Relaxed structures: Mg2Ni3P

One point defect at a time was put into Mg2Ni3P: P-on-Mg antisite; P vacancy. The perfect cell has 24 atoms. Its lattice was held, and the atoms relaxed.

Mg2Ni3P (R-3m), relaxed in PBE (VASP):
{"group": "R-3m", "cell": {"a": 4.989, "c": 10.852}, "sites": [["Mg", "6c", 0, 0, 0.3739], ["Ni", "9d", 0, 0.5, 0.5], ["P", "3a", 0, 0, 0]]}

A neutral P-on-Mg antisite in Mg2Ni3P (R-3m), 24-atom cell, relaxed in PBE (VASP):
{"group": "R3m", "cell": {"a": 9.977, "c": 10.852}, "sites": [["Mg", "3a", 0, 0, 0.6033], ["Mg", "9b", 0.1669, 0.3338, 0.7079], ["Mg", "9b", 0.1674, 0.3347, 0.9633], ["Ni", "9b", 0.0827, 0.1654, 0.1793], ["Ni", "9b", 0.1634, 0.0817, 0.8343], ["Ni", "18c", 0.0022, 0.2559, 0.4986], ["P", "3a", 0, 0, 0.003], ["P", "3a", 0, 0, 0.3501], ["P", "9b", 0.1752, 0.3504, 0.3326]]}

A neutral P vacancy in Mg2Ni3P (R-3m), 24-atom cell, relaxed in PBE (VASP):
{"group": "R-3m", "cell": {"a": 9.977, "c": 10.852}, "sites": [["Mg", "6c", 0, 0, 0.3759], ["Mg", "18h", 0.0088, 0.5044, 0.6261], ["Ni", "18g", 0, 0.2503, 0.5], ["Ni", "18h", 0.0819, 0.1638, 0.1743], ["P", "9e", 0, 0.5, 0]]}
